Relaxed structures: Ba2CaWO6

One point defect at a time was put into Ba2CaWO6: Ca vacancy; Ba-on-Ca antisite; Ba vacancy. The perfect cell has 40 atoms. Its lattice was held, and the atoms relaxed.

Ba2CaWO6 (I4/m), relaxed in PBEsol:
{"group": "I4/m", "cell": {"a": 5.88, "c": 8.413}, "sites": [["Ba", "4d", 0, 0.5, 0.25], ["Ca", "2a", 0, 0, 0], ["O", "4e", 0, 0, 0.2708], ["O", "8h", 0.1913, 0.7343, 0.5], ["W", "2b", 0, 0, 0.5]]}

A neutral Ca vacancy in Ba2CaWO6 (I4/m), 40-atom cell, spin-polarized, relaxed in PBEsol:
{"group": "I4/m", "cell": {"a": 8.316, "c": 16.826}, "sites": [["Ba", "16i", 0.236, 0.7619, 0.1202], ["Ca", "2b", 0, 0, 0.5], ["Ca", "4d", 0, 0.5, 0.25], ["O", "4e", 0, 0, 0.1415], ["O", "4e", 0, 0, 0.3677], ["O", "8g", 0, 0.5, 0.115], ["O", "8h", 0.0313, 0.2742, 0], ["O", "8h", 0.0341, 0.2709, 0.5], ["O", "16i", 0.0426, 0.7717, 0.2529], ["W", "4c", 0, 0.5, 0], ["W", "4e", 0, 0, 0.2549]]}

A neutral Ca vacancy in Ba2CaWO6 (I4/m), 40-atom cell, spin-polarized, relaxed in r2SCAN:
{"group": "I4/m", "cell": {"a": 8.384, "c": 16.879}, "sites": [["Ba", "16i", 0.2366, 0.7629, 0.1191], ["Ca", "2b", 0, 0, 0.5], ["Ca", "4d", 0, 0.5, 0.25], ["O", "4e", 0, 0, 0.1416], ["O", "4e", 0, 0, 0.3671], ["O", "8g", 0, 0.5, 0.1147], ["O", "8h", 0.0142, 0.2746, 0], ["O", "8h", 0.0157, 0.271, 0.5], ["O", "16i", 0.0312, 0.7721, 0.2522], ["W", "4c", 0, 0.5, 0], ["W", "4e", 0, 0, 0.255]]}

A neutral Ba-on-Ca antisite in Ba2CaWO6 (I4/m), 40-atom cell, relaxed in PBEsol:
{"group": "I4/m", "cell": {"a": 8.316, "c": 16.826}, "sites": [["Ba", "2a", 0, 0, 0], ["Ba", "16i", 0.2455, 0.249, 0.3715], ["Ca", "2b", 0, 0, 0.5], ["Ca", "4d", 0, 0.5, 0.25], ["O", "4e", 0, 0, 0.1434], ["O", "4e", 0, 0, 0.3691], ["O", "8g", 0, 0.5, 0.115], ["O", "8h", 0.0645, 0.2752, 0.5], ["O", "8h", 0.0711, 0.2845, 0], ["O", "16i", 0.0246, 0.7702, 0.2552], ["W", "4c", 0, 0.5, 0], ["W", "4e", 0, 0, 0.2547]]}

A neutral Ba-on-Ca antisite in Ba2CaWO6 (I4/m), 40-atom cell, relaxed in r2SCAN:
{"group": "I4/m", "cell": {"a": 8.384, "c": 16.879}, "sites": [["Ba", "2a", 0, 0, 0], ["Ba", "16i", 0.2461, 0.2483, 0.3715], ["Ca", "2b", 0, 0, 0.5], ["Ca", "4d", 0, 0.5, 0.25], ["O", "4e", 0, 0, 0.144], ["O", "4e", 0, 0, 0.3687], ["O", "8g", 0, 0.5, 0.1146], ["O", "8h", 0.0603, 0.2759, 0.5], ["O", "8h", 0.0663, 0.2852, 0], ["O", "16i", 0.0166, 0.7711, 0.2552], ["W", "4c", 0, 0.5, 0], ["W", "4e", 0, 0, 0.2547]]}

A neutral Ba vacancy in Ba2CaWO6 (I4/m), 40-atom cell, spin-polarized, relaxed in PBEsol:
{"group": "I-4", "cell": {"a": 8.316, "c": 16.826}, "sites": [["Ba", "2b", 0, 0, 0.5], ["Ba", "2c", 0, 0.5, 0.25], ["Ba", "2d", 0, 0.5, 0.75], ["Ba", "4e", 0, 0, 0.2542], ["Ba", "4f", 0, 0.5, 0.0029], ["Ca", "8g", 0.2415, 0.2439, 0.8776], ["O", "8g", 0.0144, 0.7319, 0.3718], ["O", "8g", 0.0147, 0.2178, 0.6275], ["O", "8g", 0.0267, 0.7114, 0.8753], ["O", "8g", 0.0274, 0.2403, 0.1333], ["O", "8g", 0.2346, 0.7606, 0.4873], ["O", "8g", 0.235, 0.2474, 0.741], ["W", "8g", 0.2482, 0.2501, 0.6248]]}
